Relaxed structures: Na6MnCl8

The amount of Mg in Na6MnCl8 was varied, by putting it in place of one Na atom in cells of 30 and 15 atoms. In each cell the atoms and the lattice relaxed.

Na6MnCl8 (Fm-3m), spin-polarized, relaxed in PBE (VASP):
{"group": "Fm-3m", "cell": {"a": 11.322}, "sites": [["Cl", "8c", 0.25, 0.25, 0.25], ["Cl", "24e", 0, 0, 0.2268], ["Mn", "4a", 0, 0, 0], ["Na", "24d", 0, 0.25, 0.25]]}

Mg substituting for Na in Na6MnCl8 (Fm-3m), 8.33% Mg, spin-polarized, relaxed in PBE (VASP):
{"group": "C2/m", "cell": {"a": 11.232, "b": 11.263, "c": 11.248, "beta": 90.74}, "sites": [["Cl", "4g", 0, 0.2345, 0], ["Cl", "4h", 0, 0.2474, 0.5], ["Cl", "4i", 0.01, 0, 0.2251], ["Cl", "4i", 0.0201, 0.5, 0.7568], ["Cl", "4i", 0.228, 0, 0.0094], ["Cl", "4i", 0.2481, 0, 0.4785], ["Cl", "8j", 0.2472, 0.2273, 0.2471], ["Mg", "2a", 0, 0, 0], ["Mn", "4i", 0.2465, 0, 0.2481], ["Na", "2b", 0, 0.5, 0], ["Na", "2c", 0, 0, 0.5], ["Na", "2d", 0, 0.5, 0.5], ["Na", "4e", 0.25, 0.25, 0], ["Na", "4f", 0.25, 0.25, 0.5], ["Na", "8j", 0.0021, 0.252, 0.7477]]}

Mg substituting for Na in Na6MnCl8 (Fm-3m), 16.7% Mg, spin-polarized, relaxed in PBE (VASP):
{"group": "Immm", "cell": {"a": 7.915, "b": 7.958, "c": 11.244}, "sites": [["Cl", "4i", 0, 0, 0.2235], ["Cl", "4j", 0, 0.5, 0.2411], ["Cl", "8n", 0.2188, 0.2635, 0], ["Mg", "2d", 0, 0.5, 0], ["Mn", "2a", 0, 0, 0], ["Na", "2b", 0, 0.5, 0.5], ["Na", "8k", 0.25, 0.25, 0.25]]}
